Computed properties of WIr3Co2 (P4/mmm)

This crystal was built from WIr3Al2 (P4/mmm) by replacing Al by Co.

Method
r2SCAN: meta-GGA DFT (our DFT code), gave the structure
HSE06: hybrid DFT (our DFT code), relaxed for itself
PBEsol: plane-wave DFT (our DFT code), relaxed for itself

Computing times, on virtual CPUs of a shared AMD EPYC server
Method | k-points | One run
r2SCAN (our DFT code) | 12×12×4 | 87 s on 1 CPU
PBEsol (our DFT code) | 12×12×4 | 56 s on 1 CPU
r2SCAN+SOC (VASP) | 12×12×4 | not given
rSCAN (VASP) | 12×12×4 | not given
HSE06 (our DFT code) | 10×10×3 | 42 s on 6 CPUs
PBEsol+DMFT (w2dynamics) | 18×18×4 | not given
One run is the wall time to compute the 6-atom cell from scratch, at fixed geometry with those k-points, plus any analysis of its bands, orbitals and charges, which differs between methods. DMFT's k-points and times are for primitive cells, which can have fewer atoms, and one run covers its bands and all the iterations of its loop.

r2SCAN tends to overstate a metal's moments. HSE06 tends to make a metal's bands too wide and its moments too large, so a GGA is often nearer to measurement. Bulk WIr3Co2 was computed with parallel spins. At its relaxed geometry under PBEsol, one antiparallel start ends within 15 meV per magnetic atom, so the true order is left open. That test may not hold for r2SCAN, which finds much larger moments.

Structure
data_WIr3Co2
_symmetry_space_group_name_H-M 'P4/mmm'
_symmetry_Int_Tables_number 123
_cell_length_a 2.751
_cell_length_b 2.751
_cell_length_c 10.805
_cell_angle_alpha 90
_cell_angle_beta 90
_cell_angle_gamma 90
loop_
_atom_site_label
_atom_site_fract_x
_atom_site_fract_y
_atom_site_fract_z
Co1 0 0 0.341
W1 0 0 0
Ir1 0.5 0.5 0.5
Ir2 0.5 0.5 0.1753

Stability
At 0 K, HSE06 finds no imaginary vibration at the zone centre.

Properties
Formation energy (eV/atom): r2SCAN gives −0.052, HSE06 gives −0.204, PBEsol gives −0.039
Spin moment per atom (μB): r2SCAN gives 0.91, HSE06 gives 0.99, PBEsol gives 0.32
Volume per atom (Å³): r2SCAN gives 13.62, HSE06 gives 13.83, PBEsol gives 13.07
Bulk modulus (GPa): r2SCAN gives 276, HSE06 gives 280

It has no band gap in r2SCAN, and the states at the Fermi level are mainly Co d and Ir d. It has none in HSE06 either. r2SCAN-L in the program VASP has no result, as it failed a test of convergence. Dynamical mean-field theory (PBEsol+DMFT in w2dynamics; U = 7.3 eV and J = 0.88 eV on Co d) describes the paramagnet at 600 K. Such results depend on U and J. The paramagnet is a Fermi liquid. It has a mass enhancement of 1.7 and no large unscreened d moment.